Relaxed structures: MgCdB4H16

In MgCdB4H16, every Mg atom was replaced by Ca, Mn, Cu or Zn. Each began in the structure of MgCdB4H16, and the atoms and the lattice relaxed within its symmetry.

MgCdB4H16 (Cmm2), unstable to distortion according to a learned potential, relaxed in PBEsol (VASP):
{"group": "Cmm2", "cell": {"a": 8.194, "b": 8.278, "c": 5.658}, "sites": [["B", "4d", 0.2399, 0.5, 0.7619], ["B", "4e", 0, 0.229, 0.2571], ["Cd", "2b", 0, 0.5, 0.4975], ["H", "4d", 0.1203, 0, 0.6834], ["H", "4d", 0.2249, 0.5, 0.976], ["H", "4e", 0, 0.206, 0.4694], ["H", "4e", 0, 0.3705, 0.1834], ["H", "8f", 0.1277, 0.1727, 0.1774], ["H", "8f", 0.1817, 0.3708, 0.6909], ["Mg", "2a", 0, 0, 0.9978]]}

MgCdB4H16 (Cmm2), unstable to distortion according to a learned potential, relaxed in r2SCAN+D3(BJ) (GPAW):
{"group": "Cmm2", "cell": {"a": 8.193, "b": 8.304, "c": 5.623}, "sites": [["B", "4d", 0.2392, 0.5, 0.763], ["B", "4e", 0, 0.2282, 0.2563], ["Cd", "2b", 0, 0.5, 0.4915], ["H", "4d", 0.122, 0, 0.6868], ["H", "4d", 0.2249, 0.5, 0.976], ["H", "4e", 0, 0.2095, 0.4683], ["H", "4e", 0, 0.3671, 0.1804], ["H", "8f", 0.1259, 0.1704, 0.1789], ["H", "8f", 0.1804, 0.3733, 0.6915], ["Mg", "2a", 0, 0, 0.9963]]}

ZnCdB4H16 (Cmm2), relaxed in r2SCAN+D3(BJ) (GPAW):
{"group": "Cmm2", "cell": {"a": 8.119, "b": 8.14, "c": 5.608}, "sites": [["B", "4d", 0.2267, 0.5, 0.7731], ["B", "4e", 0, 0.2142, 0.2524], ["Cd", "2b", 0, 0.5, 0.4822], ["H", "4d", 0.1231, 0, 0.735], ["H", "4d", 0.1825, 0.5, 0.9756], ["H", "4e", 0, 0.185, 0.4616], ["H", "4e", 0, 0.358, 0.1848], ["H", "8f", 0.1287, 0.1611, 0.1667], ["H", "8f", 0.1837, 0.371, 0.6783], ["Zn", "2a", 0, 0, 0.0036]]}

MnCdB4H16 (Cmm2), held on the lattice of MgCdB4H16, spin-polarized, relaxed in PBEsol (VASP):
{"group": "Cmm2", "cell": {"a": 8.194, "b": 8.279, "c": 5.657}, "sites": [["B", "4d", 0.2405, 0.5, 0.7649], ["B", "4e", 0, 0.2261, 0.2549], ["Cd", "2b", 0, 0.5, 0.5], ["H", "4d", 0.1172, 0, 0.6914], ["H", "4d", 0.2228, 0.5, 0.9793], ["H", "4e", 0, 0.2007, 0.4667], ["H", "4e", 0, 0.3688, 0.1853], ["H", "8f", 0.1276, 0.1697, 0.1705], ["H", "8f", 0.1838, 0.3707, 0.6909], ["Mn", "2a", 0, 0, 0.0002]]}
